Relaxed structures: NiAu2Zn3

In NiAu2Zn3, every Ni atom was replaced by Cu or Pt. Each began in the structure of NiAu2Zn3, and the atoms and the lattice relaxed within its symmetry.

NiAu2Zn3 (P4/mmm), relaxed in r2SCAN (our DFT code):
{"group": "P4/mmm", "cell": {"a": 2.988, "c": 9.594}, "sites": [["Au", "2g", 0, 0, 0.3169], ["Ni", "1a", 0, 0, 0], ["Zn", "1d", 0.5, 0.5, 0.5], ["Zn", "2h", 0.5, 0.5, 0.1378]]}

NiAu2Zn3 (P4/mmm), relaxed in PBEsol (our DFT code):
{"group": "P4/mmm", "cell": {"a": 2.972, "c": 9.539}, "sites": [["Au", "2g", 0, 0, 0.3172], ["Ni", "1a", 0, 0, 0], ["Zn", "1d", 0.5, 0.5, 0.5], ["Zn", "2h", 0.5, 0.5, 0.1386]]}

NiAu2Zn3 (P4/mmm), relaxed in optPBE-vdW (VASP):
{"group": "P4/mmm", "cell": {"a": 3.044, "c": 9.763}, "sites": [["Au", "2g", 0, 0, 0.3171], ["Ni", "1a", 0, 0, 0], ["Zn", "1d", 0.5, 0.5, 0.5], ["Zn", "2h", 0.5, 0.5, 0.1379]]}

NiAu2Zn3 (P4/mmm), relaxed in r2SCAN+rVV10 (our DFT code):
{"group": "P4/mmm", "cell": {"a": 2.974, "c": 9.547}, "sites": [["Au", "2g", 0, 0, 0.3171], ["Ni", "1a", 0, 0, 0], ["Zn", "1d", 0.5, 0.5, 0.5], ["Zn", "2h", 0.5, 0.5, 0.1381]]}

CuAu2Zn3 (P4/mmm), relaxed in PBEsol (our DFT code):
{"group": "P4/mmm", "cell": {"a": 3.077, "c": 9.079}, "sites": [["Au", "2g", 0, 0, 0.3216], ["Cu", "1a", 0, 0, 0], ["Zn", "1d", 0.5, 0.5, 0.5], ["Zn", "2h", 0.5, 0.5, 0.1462]]}

CuAu2Zn3 (P4/mmm), relaxed in r2SCAN+rVV10 (our DFT code):
{"group": "P4/mmm", "cell": {"a": 3.076, "c": 9.104}, "sites": [["Au", "2g", 0, 0, 0.3216], ["Cu", "1a", 0, 0, 0], ["Zn", "1d", 0.5, 0.5, 0.5], ["Zn", "2h", 0.5, 0.5, 0.1458]]}

CuAu2Zn3 (P4/mmm), relaxed in HSE06 (our DFT code):
{"group": "P4/mmm", "cell": {"a": 3.176, "c": 8.901}, "sites": [["Au", "2g", 0, 0, 0.3254], ["Cu", "1a", 0, 0, 0], ["Zn", "1d", 0.5, 0.5, 0.5], ["Zn", "2h", 0.5, 0.5, 0.1501]]}

PtAu2Zn3 (P4/mmm), relaxed in PBEsol (our DFT code):
{"group": "P4/mmm", "cell": {"a": 2.896, "c": 10.639}, "sites": [["Au", "2g", 0, 0, 0.3301], ["Pt", "1a", 0, 0, 0], ["Zn", "1d", 0.5, 0.5, 0.5], ["Zn", "2h", 0.5, 0.5, 0.1572]]}

PtAu2Zn3 (P4/mmm), relaxed in optPBE-vdW (VASP):
{"group": "P4/mmm", "cell": {"a": 2.975, "c": 10.812}, "sites": [["Au", "2g", 0, 0, 0.3298], ["Pt", "1a", 0, 0, 0], ["Zn", "1d", 0.5, 0.5, 0.5], ["Zn", "2h", 0.5, 0.5, 0.1559]]}

PtAu2Zn3 (P4/mmm), relaxed in r2SCAN+rVV10 (our DFT code):
{"group": "P4/mmm", "cell": {"a": 2.904, "c": 10.613}, "sites": [["Au", "2g", 0, 0, 0.3301], ["Pt", "1a", 0, 0, 0], ["Zn", "1d", 0.5, 0.5, 0.5], ["Zn", "2h", 0.5, 0.5, 0.1568]]}

PtAu2Zn3 (P4/mmm), relaxed in HSE06 (our DFT code):
{"group": "P4/mmm", "cell": {"a": 2.884, "c": 11.102}, "sites": [["Au", "2g", 0, 0, 0.3298], ["Pt", "1a", 0, 0, 0], ["Zn", "1d", 0.5, 0.5, 0.5], ["Zn", "2h", 0.5, 0.5, 0.1541]]}

PtAu2Zn3 (P4/mmm), held on the lattice of NiAu2Zn3, relaxed in r2SCAN (our DFT code):
{"group": "P4/mmm", "cell": {"a": 2.988, "c": 9.596}, "sites": [["Au", "2g", 0, 0, 0.3291], ["Pt", "1a", 0, 0, 0], ["Zn", "1d", 0.5, 0.5, 0.5], ["Zn", "2h", 0.5, 0.5, 0.1577]]}

PtAu2Zn3 (P4/mmm), held on the lattice of NiAu2Zn3, relaxed in PBEsol (our DFT code):
{"group": "P4/mmm", "cell": {"a": 2.972, "c": 9.539}, "sites": [["Au", "2g", 0, 0, 0.3292], ["Pt", "1a", 0, 0, 0], ["Zn", "1d", 0.5, 0.5, 0.5], ["Zn", "2h", 0.5, 0.5, 0.1585]]}

PtAu2Zn3 (P4/mmm), held on the lattice of NiAu2Zn3, relaxed in r2SCAN+rVV10 (our DFT code):
{"group": "P4/mmm", "cell": {"a": 2.973, "c": 9.548}, "sites": [["Au", "2g", 0, 0, 0.3292], ["Pt", "1a", 0, 0, 0], ["Zn", "1d", 0.5, 0.5, 0.5], ["Zn", "2h", 0.5, 0.5, 0.1582]]}

PtAu2Zn3 (P4/mmm), held on the lattice of NiAu2Zn3, relaxed in HSE06 (our DFT code):
{"group": "P4/mmm", "cell": {"a": 3.046, "c": 9.421}, "sites": [["Au", "2g", 0, 0, 0.3278], ["Pt", "1a", 0, 0, 0], ["Zn", "1d", 0.5, 0.5, 0.5], ["Zn", "2h", 0.5, 0.5, 0.157]]}
